Monoclinic Hf2SiSn from first principles

The starting structure is that of HfSi (Pnma), with 1/2 of the Si replaced by Sn in one ordered arrangement.

VASP relaxed the cell in PBEsol, with PBE PAW potentials (Si, Sn_d, Hf_pv), a 450 eV cutoff, Gaussian smearing of 0.1 eV. A copy was also relaxed with the machine-learned potential PET-MAD-S 1.6.

Computing times, on virtual CPUs of a shared server
Method | k-points | One run
PBEsol (VASP) | 7×10×5 | 2.6 min on 2 CPUs
PET-MAD-S 1.6 | n/a | under 1 s on 1 CPU
One run is the wall time to compute the 8-atom cell from scratch, at fixed geometry with those k-points, plus any analysis of its bands, orbitals and charges, which differs between methods.

The density of states is a broadened average over interpolated bands, and can be 20% or more from the value at the Fermi level itself.

{"space_group": "P21/m (No. 11)", "abc_angstrom": [5.347, 3.908, 7.382], "angles": [90, 90.15, 90], "sites": [["Si", "2e", 0.365, 0.75, 0.0355], ["Sn", "2e", 0.1832, 0.75, 0.5496], ["Hf", "2e", 0.3478, 0.25, 0.2795], ["Hf", "2e", 0.1205, 0.25, 0.8495]]}

At 0 K, PBEsol finds no imaginary vibration at the zone centre.

Property | PBEsol | PET-MAD-S 1.6
Formation energy (eV/atom) | −0.595 | −0.544
Volume per atom (Å³) | 19.28 | 19.72
Bulk modulus (GPa) | n/a | 115
Density of states at E_F (states/eV per atom) | 0.39 | n/a
Highest phonon at Γ (cm⁻¹) | 398 | 371

It has no band gap in PBEsol, and the states at the Fermi level are mainly Hf d.